Crystal record: MgYGaSn (Pmmm)

The starting structure is a calculated one from the Alexandria database (agm005214156).

Structure relaxed by r2SCAN in our DFT code. Relaxed separately: PBEsol (our DFT code).

Computing times, on virtual CPUs of a shared Intel Xeon server
Method | k-points | One run
r2SCAN (our DFT code) | 8×8×8 | 77 s on 1 CPU
r2SCAN (VASP) | 8×8×8 | not given
PBEsol (our DFT code) | 8×8×8 | 39 s on 1 CPU
r2SCAN+rVV10 (our DFT code) | 8×8×8 | 42 s on 1 CPU
HSE06 (our DFT code) | 7×7×7 | 92 s on 2 CPUs
One run is the wall time to compute the 4-atom cell from scratch, at fixed geometry with those k-points, plus any analysis of its bands, orbitals and charges, which differs between methods.

The plasma energy is the unscreened one, from the bands' slopes on the Fermi surface, which was sampled on a fine grid of its own, and not on the k-mesh. It is not the plasmon's energy, which is shifted by transitions between bands. Among metals that have been measured, Drude fits to optical data mostly come within 10% of such values for simple and noble metals. They are up to about 40% lower for transition metals and their compounds, and lower still for strongly correlated ones. The mean over directions is a root mean square. The product ρλ of resistivity and mean free path follows from the Fermi surface alone, which was sampled on a fine grid of its own, and not on the k-mesh. It assumes one mean free path λ for all electrons, and gives neither ρ nor λ by itself. The smaller it is, the less resistivity a thin film's or wire's surfaces add. As a guide to real films it is rough: among metals that have been measured, fits to resistivity against thickness match it for some, and are larger for most, at times tenfold. The mean over directions is a harmonic one.

data_MgYGaSn
_symmetry_space_group_name_H-M 'Pmmm'
_symmetry_Int_Tables_number 47
_cell_length_a 4.286
_cell_length_b 4.513
_cell_length_c 4.633
_cell_angle_alpha 90
_cell_angle_beta 90
_cell_angle_gamma 90
loop_
_atom_site_label
_atom_site_fract_x
_atom_site_fract_y
_atom_site_fract_z
Mg1 0 0.5 0.5
Ga1 0.5 0.5 0
Y1 0 0 0
Sn1 0.5 0 0.5

At 0 K, PBEsol finds no imaginary vibration in a supercell of 108 atoms, though the machine-learned potential MACE-MPA-0 finds it unstable, with imaginary vibration in a supercell of 64 atoms (down to 30i cm⁻¹).

Property | Method and value
Formation energy (eV/atom) | r2SCAN gives −0.520, PBEsol gives −0.544
Volume per atom (Å³) | r2SCAN gives 22.40, PBEsol gives 21.78
Drude plasma energy (mean over directions), in eV | r2SCAN gives 5.85, PBEsol gives 5.78
Resistivity times mean free path, ρλ (mean over directions), in 10⁻¹⁶ Ω m² | r2SCAN gives 13.6, PBEsol gives 13.0

It has no band gap in r2SCAN. It has none in HSE06 either.